Relaxed structures: In2SnBr2I2

Films of In2SnBr2I2 were cut with (001), (010) or (110) faces. Each has the bulk's composition, and bare surfaces. Indices refer to the conventional cell of the ordered crystal (C2/m). The in-plane lattice was held at the bulk's, and all atoms relaxed.

In2SnBr2I2 (C2/m), relaxed in r2SCAN:
{"group": "C2/m", "cell": {"a": 16.123, "b": 4.423, "c": 8.131, "beta": 112.98}, "sites": [["Br", "4i", 0.0189, 0.5, 0.7671], ["I", "4i", 0.2103, 0, 0.2368], ["In", "4i", 0.1301, 0, 0.5672], ["Sn", "2a", 0, 0, 0]]}

The (001) surface of In2SnBr2I2 (C2/m), 15.0 Å film, relaxed in HSE06:
14
Lattice="4.4268 0 0 -2.2134 8.1469 0 0 0 27.1728" pbc="T T F"
In 2.213 8.119 7.152
Br 2.213 2.291 8.101
I 0 6.302 8.581
Sn 0 3.404 9.851
I 0 0.802 11.644
Br 2.213 4.314 11.64
In 0 6.881 12.932
In 0 3.029 14.241
I 2.213 0.961 15.529
Br 2.213 5.595 15.533
Sn 0 6.506 17.322
I 0 3.608 18.592
Br 2.213 7.619 19.071
In 2.213 1.79 20.021

The (001) surface of In2SnBr2I2 (C2/m), 15.0 Å film, relaxed in PBEsol:
14
Lattice="4.329 0 0 -2.1645 7.7394 0 0 0 27.1728" pbc="T T F"
In 2.164 7.737 7.131
Br 2.164 2.204 8.042
I 0 6.084 8.733
Sn 0 3.212 9.869
I 0 0.671 11.71
Br 2.164 4.125 11.656
In 0 6.439 13.08
In 0 2.975 14.092
I 2.164 1.003 15.462
Br 2.164 5.289 15.517
Sn 0 6.202 17.304
I 0 3.33 18.44
Br 2.164 7.21 19.13
In 2.164 1.677 20.042

The (001) surface of In2SnBr2I2 (C2/m), 15.0 Å film, relaxed in r2SCAN:
14
Lattice="4.4236 0 0 -2.2118 8.0684 0 0 0 27.1728" pbc="T T F"
In 2.212 8.047 7.181
Br 2.212 2.268 8.112
I 0 6.295 8.694
Sn 0 3.371 9.876
I 0 0.765 11.667
Br 2.212 4.27 11.663
In 0 6.789 12.943
In 0 3.025 14.23
I 2.212 0.981 15.506
Br 2.212 5.544 15.51
Sn 0 6.443 17.297
I 0 3.519 18.479
Br 2.212 7.547 19.061
In 2.212 1.767 19.991

The (010) surface of In2SnBr2I2 (C2/m), 10.8 Å film, relaxed in HSE06:
35
Lattice="15.0327 0.2369 0 -1.1161 8.2356 0 0 0 21.6598" pbc="T T F"
I 10.076 3.877 6.219
I 3.841 4.595 6.219
In 9.652 0.803 6.319
In 4.264 7.67 6.319
Sn 6.958 4.236 6.52
Br -0.027 2.042 6.716
Br 13.944 6.431 6.716
Br 6.896 2.283 8.427
Br 7.021 6.189 8.427
In 12.755 3.965 8.546
In 1.162 4.508 8.546
Sn 0 0 8.551
I 11.749 0.384 8.565
I 2.167 8.089 8.565
In 9.515 0.743 10.83
Br -0.109 2.301 10.83
I 10.037 3.93 10.83
Sn 6.958 4.236 10.83
I 3.879 4.543 10.83
Br 14.026 6.172 10.83
In 4.402 7.73 10.83
Sn 0 0 13.109
I 11.749 0.384 13.095
In 12.755 3.965 13.114
In 1.162 4.508 13.114
I 2.167 8.089 13.095
Br 6.896 2.283 13.233
Br 7.021 6.189 13.233
Br -0.027 2.042 14.943
Br 13.944 6.431 14.943
Sn 6.958 4.236 15.14
In 9.652 0.803 15.341
In 4.264 7.67 15.341
I 10.076 3.877 15.441
I 3.841 4.595 15.441

The (010) surface of In2SnBr2I2 (C2/m), 10.8 Å film, relaxed in PBEsol:
35
Lattice="14.433 -0.0018 0 -1.1966 8.026 0 0 0 21.6598" pbc="T T F"
I 9.694 3.724 6.394
I 3.543 4.3 6.394
In 9 0.711 6.562
Sn 6.618 4.012 6.575
In 4.236 7.313 6.562
Br -0.021 2.042 6.738
Br 13.258 5.982 6.738
Br 6.619 2.043 8.503
Br 6.617 5.981 8.503
Sn 0 0 8.595
I 11.22 0.171 8.628
In 12.256 3.56 8.585
In 0.98 4.464 8.585
I 2.017 7.853 8.628
In 9.008 0.625 10.83
Br -0.09 2.177 10.83
I 9.669 3.735 10.83
Sn 6.618 4.012 10.83
I 3.568 4.289 10.83
Br 13.326 5.847 10.83
In 4.229 7.399 10.83
I 11.22 0.171 13.031
I 2.017 7.853 13.031
Sn 0 0 13.065
In 12.256 3.56 13.075
In 0.98 4.464 13.075
Br 6.619 2.043 13.156
Br 6.617 5.981 13.156
Br -0.021 2.042 14.922
Br 13.258 5.982 14.922
In 9 0.711 15.098
Sn 6.618 4.012 15.085
In 4.236 7.313 15.098
I 9.694 3.724 15.266
I 3.543 4.3 15.266

The (010) surface of In2SnBr2I2 (C2/m), 10.8 Å film, relaxed in r2SCAN:
35
Lattice="14.9684 0.2302 0 -1.112 8.0409 0 0 0 21.6598" pbc="T T F"
I 10.061 3.901 6.327
I 3.796 4.37 6.327
In 9.573 0.821 6.383
In 4.283 7.45 6.383
Sn 6.928 4.136 6.499
Br -0.05 2.046 6.675
Br 13.906 6.225 6.675
Br 6.929 2.181 8.413
Br 6.928 6.09 8.413
Sn 0 0 8.522
I 11.689 0.294 8.582
In 12.713 3.899 8.559
In 1.143 4.372 8.559
I 2.168 7.977 8.582
In 9.468 0.704 10.83
Br -0.038 2.21 10.83
I 10.006 3.888 10.83
Sn 6.928 4.136 10.83
I 3.851 4.383 10.83
Br 13.894 6.061 10.83
In 4.388 7.567 10.83
Sn 0 0 13.138
I 11.689 0.294 13.077
In 12.713 3.899 13.101
In 1.143 4.372 13.101
I 2.168 7.977 13.077
Br 6.929 2.181 13.246
Br 6.928 6.09 13.246
Br -0.05 2.046 14.985
Br 13.906 6.225 14.985
Sn 6.928 4.136 15.161
In 9.573 0.821 15.277
I 10.061 3.901 15.333
I 3.796 4.37 15.333
In 4.283 7.45 15.277

The (110) surface of In2SnBr2I2 (C2/m), 12.4 Å film, relaxed in HSE06:
21
Lattice="8.3102 -0.1048 0 -3.1647 7.8258 0 0 0 25.2528" pbc="T T F"
Br 3.123 7.299 6.746
I 4.184 3.508 7.292
In 1.331 4.839 7.895
Sn 5.076 6.354 8.297
In 3.671 0.692 8.809
I 0.563 1.708 9.165
Br 3.285 6.064 10.392
Br -0.963 5.567 10.69
I 4.492 2.148 11.595
In 1.248 3.203 12.071
Sn 5.179 5.096 12.626
In 0.799 7.094 13.182
I 0.72 0.323 13.658
Br 3.01 4.73 14.563
Br -1.238 4.234 14.861
I 4.649 0.764 16.088
In 1.541 1.78 16.444
Sn 5.282 3.839 16.956
In 0.717 5.459 17.358
I -2.137 6.789 17.96
Br -1.075 2.998 18.507

The (110) surface of In2SnBr2I2 (C2/m), 12.4 Å film, relaxed in PBEsol:
21
Lattice="8.1147 0.0009 0 -2.9931 7.4581 0 0 0 25.2528" pbc="T T F"
Br 3.082 7.128 6.873
I 4.186 3.342 7.491
In 1.39 4.748 8.043
Sn 5.083 6.179 8.409
In 3.555 0.593 8.925
I 0.525 1.704 9.339
Br 3.209 5.884 10.48
Br -0.912 5.302 10.64
I 4.433 2.022 11.645
In 1.336 3.221 12.097
Sn 5.121 4.945 12.626
In 0.792 6.668 13.156
I 0.688 0.409 13.608
Br 3.039 4.587 14.613
Br -1.081 4.006 14.773
I 4.596 0.727 15.914
In 1.566 1.839 16.328
Sn 5.159 3.711 16.844
In 0.738 5.141 17.21
I -2.058 6.547 17.762
Br -0.954 2.762 18.38

The (110) surface of In2SnBr2I2 (C2/m), 12.4 Å film, relaxed in r2SCAN:
21
Lattice="8.117 -0.0813 0 -3.0695 7.7827 0 0 0 25.2528" pbc="T T F"
Br 3.042 7.283 6.736
I 4.134 3.481 7.368
In 1.293 4.872 7.897
Sn 5.02 6.378 8.305
In 3.57 0.695 8.842
I 0.461 1.718 9.244
Br 3.191 6.056 10.384
Br -0.914 5.553 10.664
I 4.446 2.125 11.605
In 1.207 3.21 12.084
Sn 5.073 5.088 12.626
In 0.822 7.048 13.169
I 0.651 0.351 13.648
Br 2.943 4.705 14.589
Br -1.163 4.202 14.869
I 4.637 0.758 16.008
In 1.528 1.781 16.411
Sn 5.126 3.799 16.948
In 0.735 5.386 17.356
I -2.105 6.777 17.885
Br -1.014 2.975 18.517
